Relaxed structures: ScZn2

One point defect at a time was put into ScZn2: Sc vacancy; Zn vacancy (next to 3 Sc and 6 Zn); Zn vacancy (next to 6 Sc and 3 Zn). The perfect cell has 27 atoms. Its lattice was held, and the atoms relaxed.

ScZn2 (P-62m), relaxed in r2SCAN+D3(BJ):
{"group": "P-62m", "cell": {"a": 7.018, "c": 3.502}, "sites": [["Sc", "3f", 0, 0.5952, 0], ["Zn", "1a", 0, 0, 0], ["Zn", "2d", "1/3", "2/3", 0.5], ["Zn", "3g", 0, 0.2646, 0.5]]}

A neutral Sc vacancy in ScZn2 (P-62m), 27-atom cell, relaxed in r2SCAN:
26
Lattice="3.5253 -6.1061 -3.5494 -7.0507 0 -3.5494 3.5253 6.1061 -3.5494" pbc="T T T"
Zn -0.962 1.665 -9.045
Zn -0.919 -1.656 -8.785
Zn 1.894 -0.032 -8.785
Zn -0.027 0.046 -7.164
Sc -2.883 0.18 -7.214
Sc 1.285 2.587 -7.214
Sc -2.072 3.589 -7.141
Sc -1.982 -3.715 -7.018
Sc 1.446 -2.504 -7.033
Sc 4.208 -0.141 -7.018
Zn -3.481 6.03 -7.017
Zn -3.684 -2.001 -5.636
Zn 3.575 2.19 -5.636
Zn -0.989 -1.559 -5.427
Zn 1.845 0.077 -5.427
Zn -5.188 0.049 -5.298
Zn -0.902 1.563 -5.302
Zn -3.483 2.043 -5.287
Zn -0.028 4.038 -5.287
Zn 2.552 4.517 -5.298
Zn 2.644 -4.58 -5.218
Zn 0.115 -4.001 -5.043
Zn 3.408 -2.101 -5.043
Zn 0.092 -0.159 -3.567
Sc -2.87 -0.018 -3.522
Sc 1.451 2.476 -3.522

A neutral Sc vacancy in ScZn2 (P-62m), 27-atom cell, relaxed in PBEsol:
26
Lattice="3.5054 -6.0716 -3.5061 -7.0109 0 -3.5061 3.5054 6.0716 -3.5061" pbc="T T T"
Zn 0.049 -0.084 -10.411
Zn -0.966 1.673 -8.941
Zn -0.934 -1.665 -8.662
Zn 1.908 -0.024 -8.662
Zn -0.038 0.066 -7.094
Sc -2.876 0.187 -7.127
Sc 1.276 2.584 -7.127
Sc -2.062 3.571 -7.052
Sc -1.983 -3.716 -6.93
Sc 1.431 -2.478 -6.938
Sc 4.209 -0.141 -6.93
Zn -3.67 -1.987 -5.577
Zn 3.555 2.185 -5.577
Zn -1.005 -1.556 -5.386
Zn 1.85 0.093 -5.386
Zn 2.637 -4.567 -5.17
Zn -5.157 0.05 -5.226
Zn -0.901 1.561 -5.224
Zn -3.463 2.032 -5.213
Zn -0.028 4.015 -5.213
Zn 2.536 4.491 -5.226
Zn 0.117 -3.978 -4.98
Zn 3.386 -2.09 -4.98
Zn 0.109 -0.189 -3.542
Sc -2.843 -0.022 -3.478
Sc 1.441 2.451 -3.478

A neutral Sc vacancy in ScZn2 (P-62m), 27-atom cell, relaxed in r2SCAN+D3(BJ):
26
Lattice="3.5089 -6.0776 -3.5019 -7.0178 0 -3.5019 3.5089 6.0776 -3.5019" pbc="T T T"
Zn 0.046 -0.079 -10.394
Zn -0.973 1.685 -8.944
Zn -0.931 -1.666 -8.661
Zn 1.908 -0.027 -8.661
Zn -0.038 0.065 -7.106
Sc -2.879 0.183 -7.12
Sc 1.281 2.585 -7.12
Sc -2.064 3.576 -7.039
Sc -1.98 -3.707 -6.922
Sc 1.435 -2.485 -6.938
Sc 4.2 -0.139 -6.922
Zn -3.672 -1.985 -5.564
Zn 3.555 2.188 -5.564
Zn -0.987 -1.545 -5.378
Zn 1.831 0.082 -5.378
Zn -5.164 0.046 -5.209
Zn -0.894 1.549 -5.227
Zn -3.467 2.029 -5.21
Zn -0.024 4.017 -5.21
Zn 2.542 4.495 -5.209
Zn 2.637 -4.567 -5.145
Zn 0.122 -3.977 -4.974
Zn 3.383 -2.094 -4.974
Zn 0.112 -0.193 -3.521
Sc -2.841 -0.021 -3.472
Sc 1.439 2.45 -3.472

A neutral Zn vacancy (next to 3 Sc and 6 Zn) in ScZn2 (P-62m), 27-atom cell, relaxed in r2SCAN:
{"group": "R3m", "cell": {"a": 12.212, "c": 10.648}, "sites": [["Sc", "9b", 0.0626, 0.5313, 0.6659], ["Sc", "9b", 0.0642, 0.5321, 0.3323], ["Sc", "9b", 0.0694, 0.5347, 0.0018], ["Zn", "3a", 0, 0, 0.0005], ["Zn", "3a", 0, 0, 0.6645], ["Zn", "9b", 0.1689, 0.0845, 0.1728], ["Zn", "9b", 0.1709, 0.0855, 0.4958], ["Zn", "9b", 0.1753, 0.0877, 0.8319], ["Zn", "18c", 0.0001, 0.3343, 0.8333]]}

A neutral Zn vacancy (next to 3 Sc and 6 Zn) in ScZn2 (P-62m), 27-atom cell, relaxed in PBEsol:
{"group": "R3m", "cell": {"a": 12.143, "c": 10.518}, "sites": [["Sc", "9b", 0.0642, 0.5321, 0.6666], ["Sc", "9b", 0.0649, 0.5324, 0.3323], ["Sc", "9b", 0.0669, 0.5335, 0.0011], ["Zn", "3a", 0, 0, 0.0029], ["Zn", "3a", 0, 0, 0.6631], ["Zn", "9b", 0.1692, 0.0846, 0.1765], ["Zn", "9b", 0.1699, 0.0849, 0.4913], ["Zn", "9b", 0.1748, 0.0874, 0.8325], ["Zn", "18c", 0.0001, 0.3339, 0.8333]]}

A neutral Zn vacancy (next to 3 Sc and 6 Zn) in ScZn2 (P-62m), 27-atom cell, relaxed in r2SCAN+D3(BJ):
{"group": "R3m", "cell": {"a": 12.155, "c": 10.506}, "sites": [["Sc", "9b", 0.0634, 0.5317, 0.6663], ["Sc", "9b", 0.0646, 0.5323, 0.3324], ["Sc", "9b", 0.0687, 0.5344, 0.0014], ["Zn", "3a", 0, 0, 0.001], ["Zn", "3a", 0, 0, 0.6641], ["Zn", "9b", 0.1687, 0.0843, 0.1745], ["Zn", "9b", 0.1704, 0.0852, 0.4938], ["Zn", "9b", 0.1754, 0.0877, 0.832], ["Zn", "18c", 0, 0.3341, 0.8333]]}

A neutral Zn vacancy (next to 6 Sc and 3 Zn) in ScZn2 (P-62m), 27-atom cell, relaxed in r2SCAN:
{"group": "R3", "cell": {"a": 12.212, "c": 10.648}, "sites": [["Sc", "9b", 0.0576, 0.8677, 0.6612], ["Sc", "9b", 0.0594, 0.8697, 0.3392], ["Sc", "9b", 0.0657, 0.8651, 0.9993], ["Zn", "3a", 0, 0, 0.1606], ["Zn", "3a", 0, 0, 0.8394], ["Zn", "9b", 0.0003, 0.3307, 0.6668], ["Zn", "9b", 0.002, 0.6676, 0.8331], ["Zn", "9b", 0.1702, 0.4137, 0.1669], ["Zn", "9b", 0.1752, 0.4222, 0.833], ["Zn", "9b", 0.1774, 0.4201, 0.5004]]}

A neutral Zn vacancy (next to 6 Sc and 3 Zn) in ScZn2 (P-62m), 27-atom cell, relaxed in PBEsol:
{"group": "R3", "cell": {"a": 12.143, "c": 10.518}, "sites": [["Sc", "9b", 0.0581, 0.8687, 0.3285], ["Sc", "9b", 0.0598, 0.8706, 0.0055], ["Sc", "9b", 0.0675, 0.8648, 0.6658], ["Zn", "3a", 0, 0, 0.5097], ["Zn", "3a", 0, 0, 0.8234], ["Zn", "9b", 0.0013, 0.6671, 0.4998], ["Zn", "9b", 0.0033, 0.336, 0.0002], ["Zn", "9b", 0.172, 0.4154, 0.8334], ["Zn", "9b", 0.1764, 0.4226, 0.4987], ["Zn", "9b", 0.1783, 0.4203, 0.1682]]}

A neutral Zn vacancy (next to 6 Sc and 3 Zn) in ScZn2 (P-62m), 27-atom cell, relaxed in r2SCAN+D3(BJ):
{"group": "R3", "cell": {"a": 12.155, "c": 10.506}, "sites": [["Sc", "9b", 0.0577, 0.8684, 0.6615], ["Sc", "9b", 0.0597, 0.8705, 0.339], ["Sc", "9b", 0.0672, 0.8648, 0.9993], ["Zn", "3a", 0, 0, 0.1573], ["Zn", "3a", 0, 0, 0.8427], ["Zn", "9b", 0.0016, 0.6673, 0.8331], ["Zn", "9b", 0.0034, 0.3362, 0.3335], ["Zn", "9b", 0.1713, 0.4147, 0.1669], ["Zn", "9b", 0.1758, 0.4224, 0.8321], ["Zn", "9b", 0.178, 0.4201, 0.5014]]}
